Relaxed structures: Rh4CuAl5

In Rh4CuAl5, every Rh atom was replaced by Ru, Ag or Pt. Each began in the structure of Rh4CuAl5, and the atoms and the lattice relaxed within its symmetry.

Rh4CuAl5 (P4/mmm), relaxed in PBEsol (GPAW):
{"group": "P4/mmm", "cell": {"a": 2.967, "c": 15.0}, "sites": [["Al", "1d", 0.5, 0.5, 0.5], ["Al", "2h", 0.5, 0.5, 0.0988], ["Al", "2h", 0.5, 0.5, 0.2992], ["Cu", "1a", 0, 0, 0], ["Rh", "2g", 0, 0, 0.1986], ["Rh", "2g", 0, 0, 0.4]]}

Ru4CuAl5 (P4/mmm), relaxed in PBEsol (GPAW):
{"group": "P4/mmm", "cell": {"a": 3.013, "c": 14.543}, "sites": [["Al", "1d", 0.5, 0.5, 0.5], ["Al", "2h", 0.5, 0.5, 0.1029], ["Al", "2h", 0.5, 0.5, 0.2982], ["Cu", "1a", 0, 0, 0], ["Ru", "2g", 0, 0, 0.1938], ["Ru", "2g", 0, 0, 0.3989]]}

Ag4CuAl5 (P4/mmm), relaxed in PBEsol (GPAW):
{"group": "P4/mmm", "cell": {"a": 2.866, "c": 19.017}, "sites": [["Ag", "2g", 0, 0, 0.1899], ["Ag", "2g", 0, 0, 0.3967], ["Al", "1d", 0.5, 0.5, 0.5], ["Al", "2h", 0.5, 0.5, 0.0854], ["Al", "2h", 0.5, 0.5, 0.2933], ["Cu", "1a", 0, 0, 0]]}

Pt4CuAl5 (P4/mmm), relaxed in PBEsol (GPAW):
{"group": "P4/mmm", "cell": {"a": 3.154, "c": 14.223}, "sites": [["Al", "1d", 0.5, 0.5, 0.5], ["Al", "2h", 0.5, 0.5, 0.0961], ["Al", "2h", 0.5, 0.5, 0.2977], ["Cu", "1a", 0, 0, 0], ["Pt", "2g", 0, 0, 0.1961], ["Pt", "2g", 0, 0, 0.3996]]}

Ag4CuAl5 (P4/mmm), held on the lattice of Rh4CuAl5, relaxed in r2SCAN (VASP):
{"group": "P4/mmm", "cell": {"a": 2.964, "c": 14.972}, "sites": [["Ag", "2g", 0, 0, 0.1893], ["Ag", "2g", 0, 0, 0.3966], ["Al", "1d", 0.5, 0.5, 0.5], ["Al", "2h", 0.5, 0.5, 0.0867], ["Al", "2h", 0.5, 0.5, 0.2926], ["Cu", "1a", 0, 0, 0]]}

Ag4CuAl5 (P4/mmm), held on the lattice of Rh4CuAl5, relaxed in PBEsol (GPAW):
{"group": "P4/mmm", "cell": {"a": 2.967, "c": 15.002}, "sites": [["Ag", "2g", 0, 0, 0.1895], ["Ag", "2g", 0, 0, 0.3968], ["Al", "1d", 0.5, 0.5, 0.5], ["Al", "2h", 0.5, 0.5, 0.0871], ["Al", "2h", 0.5, 0.5, 0.2929], ["Cu", "1a", 0, 0, 0]]}
